Relaxed structures: ZrGeTe4

Shear strain was applied to ZrGeTe4 between [100] and [001]. The strain is the decrease of the right angle between them, in hundredths of a radian. Only the atoms relaxed in the strained cells.

ZrGeTe4 (Cmc21), relaxed in LDA (CP2K):
{"group": "Cmc2_1", "cell": {"a": 3.951, "b": 15.851, "c": 10.876}, "sites": [["Ge", "4a", 0, 0.2289, 0.0375], ["Te", "4a", 0, 0.0156, 0.7584], ["Te", "4a", 0, 0.1015, 0.5366], ["Te", "4a", 0, 0.2786, 0.8008], ["Te", "4a", 0, 0.3815, 0.5011], ["Zr", "4a", 0, 0.3491, 0.2265]]}

ZrGeTe4 (Cmc21), +0.75% shear strain between [100] and [001], relaxed in r2SCAN+D3(BJ) (VASP):
{"group": "Cc", "cell": {"a": 4.005, "b": 16.162, "c": 11.058, "beta": 90.43}, "sites": [["Ge", "4a", 0.4989, 0.2714, 0.9648], ["Te", "4a", 0, 0.0181, 0.7432], ["Te", "4a", 0.0028, 0.1004, 0.9599], ["Te", "4a", 0.4991, 0.2218, 0.1973], ["Te", "4a", 0.4992, 0.1209, 0.5], ["Zr", "4a", 0, 0.3474, 0.2738]]}

ZrGeTe4 (Cmc21), +0.75% shear strain between [100] and [001], relaxed in PBE+D3(BJ) (GPAW):
{"group": "Cc", "cell": {"a": 3.96, "b": 15.627, "c": 10.901, "beta": 90.43}, "sites": [["Ge", "4a", 0.0007, 0.2286, 0.5378], ["Te", "4a", 0.0003, 0.0108, 0.2574], ["Te", "4a", 0.0004, 0.3843, 0.0011], ["Te", "4a", 0.0014, 0.2808, 0.3006], ["Te", "4a", 0.4971, 0.4009, 0.5367], ["Zr", "4a", 0.0001, 0.3507, 0.7273]]}

ZrGeTe4 (Cmc21), +0.75% shear strain between [100] and [001], relaxed in LDA (CP2K):
{"group": "Cc", "cell": {"a": 3.951, "b": 15.852, "c": 10.876, "beta": 90.43}, "sites": [["Ge", "4a", 0.0008, 0.2289, 0.5375], ["Te", "4a", 0.0001, 0.0156, 0.2585], ["Te", "4a", 0.0007, 0.3814, 0.0011], ["Te", "4a", 0.0013, 0.2787, 0.3008], ["Te", "4a", 0.4971, 0.3985, 0.5366], ["Zr", "4a", 0, 0.349, 0.7265]]}

ZrGeTe4 (Cmc21), +1.5% shear strain between [100] and [001], relaxed in r2SCAN+D3(BJ) (VASP):
{"group": "Cc", "cell": {"a": 4.006, "b": 16.162, "c": 11.058, "beta": 90.86}, "sites": [["Ge", "4a", 0.4978, 0.2714, 0.9648], ["Te", "4a", 0, 0.0181, 0.7432], ["Te", "4a", 0.0054, 0.1003, 0.9599], ["Te", "4a", 0.4983, 0.1209, 0.4999], ["Te", "4a", 0.4983, 0.2218, 0.1974], ["Zr", "4a", 0.0001, 0.3474, 0.2738]]}

ZrGeTe4 (Cmc21), +1.5% shear strain between [100] and [001], relaxed in PBE+D3(BJ) (GPAW):
{"group": "Cc", "cell": {"a": 3.96, "b": 15.627, "c": 10.902, "beta": 90.86}, "sites": [["Ge", "4a", 0.0014, 0.2286, 0.5378], ["Te", "4a", 0.0005, 0.0108, 0.2575], ["Te", "4a", 0.0009, 0.3843, 0.0012], ["Te", "4a", 0.0028, 0.2808, 0.3005], ["Te", "4a", 0.4943, 0.401, 0.5367], ["Zr", "4a", 0.0002, 0.3507, 0.7273]]}

ZrGeTe4 (Cmc21), +1.5% shear strain between [100] and [001], relaxed in LDA (CP2K):
{"group": "Cc", "cell": {"a": 3.951, "b": 15.852, "c": 10.877, "beta": 90.86}, "sites": [["Ge", "4a", 0.0016, 0.2289, 0.5375], ["Te", "4a", 0.0002, 0.0156, 0.2585], ["Te", "4a", 0.0014, 0.3814, 0.0012], ["Te", "4a", 0.0025, 0.2787, 0.3008], ["Te", "4a", 0.4942, 0.3985, 0.5366], ["Zr", "4a", 0, 0.3491, 0.7265]]}

ZrGeTe4 (Cmc21), +2.25% shear strain between [100] and [001], relaxed in r2SCAN+D3(BJ) (VASP):
{"group": "Cc", "cell": {"a": 4.006, "b": 16.162, "c": 11.059, "beta": 91.29}, "sites": [["Ge", "4a", 0.4968, 0.2713, 0.9649], ["Te", "4a", 0.0001, 0.0181, 0.7431], ["Te", "4a", 0.0082, 0.1002, 0.9599], ["Te", "4a", 0.4974, 0.1209, 0.4999], ["Te", "4a", 0.4974, 0.2218, 0.1974], ["Zr", "4a", 0.0001, 0.3475, 0.2738]]}

ZrGeTe4 (Cmc21), +2.25% shear strain between [100] and [001], relaxed in PBE+D3(BJ) (GPAW):
{"group": "Cc", "cell": {"a": 3.96, "b": 15.627, "c": 10.902, "beta": 91.29}, "sites": [["Ge", "4a", 0.0021, 0.2286, 0.5378], ["Te", "4a", 0.0007, 0.0108, 0.2575], ["Te", "4a", 0.0013, 0.3842, 0.0012], ["Te", "4a", 0.0042, 0.2808, 0.3005], ["Te", "4a", 0.4914, 0.401, 0.5367], ["Zr", "4a", 0.0003, 0.3507, 0.7273]]}

ZrGeTe4 (Cmc21), +2.25% shear strain between [100] and [001], relaxed in LDA (CP2K):
{"group": "Cc", "cell": {"a": 3.952, "b": 15.852, "c": 10.877, "beta": 91.29}, "sites": [["Ge", "4a", 0.0024, 0.229, 0.5375], ["Te", "4a", 0.0003, 0.0156, 0.2586], ["Te", "4a", 0.0021, 0.3814, 0.0012], ["Te", "4a", 0.0038, 0.2786, 0.3007], ["Te", "4a", 0.4913, 0.3986, 0.5365], ["Zr", "4a", 0, 0.3491, 0.7265]]}
